Relaxed structures: ScGa2AlN4

A uniaxial stress strained ScGa2AlN4 along [100]. Positive strain is tensile. Indices refer to the conventional cell of the ordered crystal (Amm2). On the tetragonal axes of the simpler crystal in which Al and Sc aren't told apart, [100] is of the type <100>. The atoms and the rest of the lattice relaxed, so that the only stress is the imposed one.

ScGa2AlN4 (Amm2), relaxed in WC (GPAW):
{"group": "Amm2", "cell": {"a": 3.245, "b": 6.553, "c": 9.104}, "sites": [["Al", "2b", 0.5, 0, 0.499], ["Ga", "4d", 0, 0.2484, 0.2503], ["N", "2a", 0, 0, 0.1302], ["N", "2a", 0, 0, 0.6195], ["N", "4e", 0.5, 0.2356, 0.3762], ["Sc", "2b", 0.5, 0, 0.9984]]}

ScGa2AlN4 (Amm2), relaxed in mBEEF (VASP):
{"group": "Amm2", "cell": {"a": 3.229, "b": 6.515, "c": 9.024}, "sites": [["Al", "2b", 0.5, 0, 0.4978], ["Ga", "4d", 0, 0.249, 0.2512], ["N", "2a", 0, 0, 0.1349], ["N", "2a", 0, 0, 0.619], ["N", "4e", 0.5, 0.2343, 0.3734], ["Sc", "2b", 0.5, 0, 0.9992]]}

ScGa2AlN4 (Amm2), -0.75% uniaxial strain along [100], relaxed in r2SCAN (VASP):
{"group": "Amm2", "cell": {"a": 3.205, "b": 6.522, "c": 9.113}, "sites": [["Al", "2b", 0.5, 0, 0.4988], ["Ga", "4d", 0, 0.2474, 0.2503], ["N", "2a", 0, 0, 0.1336], ["N", "2a", 0, 0, 0.6207], ["N", "4e", 0.5, 0.2338, 0.3743], ["Sc", "2b", 0.5, 0, 0.9978]]}

ScGa2AlN4 (Amm2), -0.75% uniaxial strain along [100], relaxed in PBEsol (Quantum ESPRESSO):
{"group": "Amm2", "cell": {"a": 3.198, "b": 6.504, "c": 9.092}, "sites": [["Al", "2b", 0.5, 0, 0.499], ["Ga", "4d", 0, 0.2478, 0.2501], ["N", "2a", 0, 0, 0.1329], ["N", "2a", 0, 0, 0.6213], ["N", "4e", 0.5, 0.2353, 0.3743], ["Sc", "2b", 0.5, 0, 0.998]]}

ScGa2AlN4 (Amm2), -0.75% uniaxial strain along [100], relaxed in WC (GPAW):
{"group": "Amm2", "cell": {"a": 3.221, "b": 6.549, "c": 9.148}, "sites": [["Al", "2b", 0.5, 0, 0.4989], ["Ga", "4d", 0, 0.2483, 0.25], ["N", "2a", 0, 0, 0.1304], ["N", "2a", 0, 0, 0.6198], ["N", "4e", 0.5, 0.2354, 0.3764], ["Sc", "2b", 0.5, 0, 0.9979]]}

ScGa2AlN4 (Amm2), -0.75% uniaxial strain along [100], relaxed in mBEEF (VASP):
{"group": "Amm2", "cell": {"a": 3.204, "b": 6.584, "c": 9.017}, "sites": [["Al", "2b", 0.5, 0, 0.504], ["Ga", "4d", 0, 0.2363, 0.2516], ["N", "2a", 0, 0, 0.1285], ["N", "2a", 0, 0, 0.6255], ["N", "4e", 0.5, 0.2279, 0.3742], ["Sc", "2b", 0.5, 0, 0.9902]]}

ScGa2AlN4 (Amm2), +0.75% uniaxial strain along [100], relaxed in r2SCAN (VASP):
{"group": "Amm2", "cell": {"a": 3.254, "b": 6.529, "c": 9.03}, "sites": [["Al", "2b", 0.5, 0, 0.4988], ["Ga", "4d", 0, 0.2477, 0.2507], ["N", "2a", 0, 0, 0.1333], ["N", "2a", 0, 0, 0.6201], ["N", "4e", 0.5, 0.2341, 0.3738], ["Sc", "2b", 0.5, 0, 0.9988]]}

ScGa2AlN4 (Amm2), +0.75% uniaxial strain along [100], relaxed in PBEsol (Quantum ESPRESSO):
{"group": "Amm2", "cell": {"a": 3.247, "b": 6.512, "c": 9.007}, "sites": [["Al", "2b", 0.5, 0, 0.4991], ["Ga", "4d", 0, 0.248, 0.2506], ["N", "2a", 0, 0, 0.1325], ["N", "2a", 0, 0, 0.6207], ["N", "4e", 0.5, 0.2356, 0.3739], ["Sc", "2b", 0.5, 0, 0.9989]]}

ScGa2AlN4 (Amm2), +0.75% uniaxial strain along [100], relaxed in WC (GPAW):
{"group": "Amm2", "cell": {"a": 3.27, "b": 6.558, "c": 9.058}, "sites": [["Al", "2b", 0.5, 0, 0.4991], ["Ga", "4d", 0, 0.2485, 0.2505], ["N", "2a", 0, 0, 0.1299], ["N", "2a", 0, 0, 0.6192], ["N", "4e", 0.5, 0.2357, 0.376], ["Sc", "2b", 0.5, 0, 0.9988]]}

ScGa2AlN4 (Amm2), +1.5% uniaxial strain along [100], relaxed in r2SCAN (VASP):
{"group": "Amm2", "cell": {"a": 3.278, "b": 6.533, "c": 8.986}, "sites": [["Al", "2b", 0.5, 0, 0.4989], ["Ga", "4d", 0, 0.2478, 0.2509], ["N", "2a", 0, 0, 0.1331], ["N", "2a", 0, 0, 0.6198], ["N", "4e", 0.5, 0.2343, 0.3736], ["Sc", "2b", 0.5, 0, 0.9993]]}

ScGa2AlN4 (Amm2), +1.5% uniaxial strain along [100], relaxed in PBEsol (Quantum ESPRESSO):
{"group": "Amm2", "cell": {"a": 3.271, "b": 6.516, "c": 8.962}, "sites": [["Al", "2b", 0.5, 0, 0.4991], ["Ga", "4d", 0, 0.2481, 0.2508], ["N", "2a", 0, 0, 0.1323], ["N", "2a", 0, 0, 0.6204], ["N", "4e", 0.5, 0.2357, 0.3737], ["Sc", "2b", 0.5, 0, 0.9994]]}

ScGa2AlN4 (Amm2), +1.5% uniaxial strain along [100], relaxed in WC (GPAW):
{"group": "Amm2", "cell": {"a": 3.294, "b": 6.562, "c": 9.011}, "sites": [["Al", "2b", 0.5, 0, 0.4991], ["Ga", "4d", 0, 0.2486, 0.2507], ["N", "2a", 0, 0, 0.1297], ["N", "2a", 0, 0, 0.6188], ["N", "4e", 0.5, 0.2359, 0.3757], ["Sc", "2b", 0.5, 0, 0.9993]]}

ScGa2AlN4 (Amm2), +1.5% uniaxial strain along [100], other dimensions held, relaxed in r2SCAN (VASP):
{"group": "Amm2", "cell": {"a": 3.278, "b": 6.525, "c": 9.072}, "sites": [["Al", "2b", 0.5, 0, 0.4986], ["Ga", "4d", 0, 0.2479, 0.2509], ["N", "2a", 0, 0, 0.1333], ["N", "2a", 0, 0, 0.6195], ["N", "4e", 0.5, 0.2347, 0.3736], ["Sc", "2b", 0.5, 0, 0.9998]]}

ScGa2AlN4 (Amm2), +1.5% uniaxial strain along [100], other dimensions held, relaxed in PBEsol (Quantum ESPRESSO):
{"group": "Amm2", "cell": {"a": 3.271, "b": 6.508, "c": 9.05}, "sites": [["Al", "2b", 0.5, 0, 0.4988], ["Ga", "4d", 0, 0.2483, 0.2508], ["N", "2a", 0, 0, 0.1325], ["N", "2a", 0, 0, 0.62], ["N", "4e", 0.5, 0.2362, 0.3736], ["Sc", "2b", 0.5, 0, 0.9999]]}

ScGa2AlN4 (Amm2), +1.5% uniaxial strain along [100], other dimensions held, relaxed in WC (GPAW):
{"group": "Amm2", "cell": {"a": 3.294, "b": 6.554, "c": 9.104}, "sites": [["Al", "2b", 0.5, 0, 0.4988], ["Ga", "4d", 0, 0.2488, 0.2508], ["N", "2a", 0, 0, 0.13], ["N", "2a", 0, 0, 0.6186], ["N", "4e", 0.5, 0.2363, 0.3756], ["Sc", "2b", 0.5, 0, 0.9999]]}

ScGa2AlN4 (Amm2), +1.5% uniaxial strain along [100], other dimensions held, relaxed in mBEEF (VASP):
{"group": "Amm2", "cell": {"a": 3.276, "b": 6.513, "c": 9.028}, "sites": [["Al", "2b", 0.5, 0, 0.4978], ["Ga", "4d", 0, 0.249, 0.2513], ["N", "2a", 0, 0, 0.1345], ["N", "2a", 0, 0, 0.6186], ["N", "4e", 0.5, 0.2346, 0.3731], ["Sc", "2b", 0.5, 0, 0.0002]]}
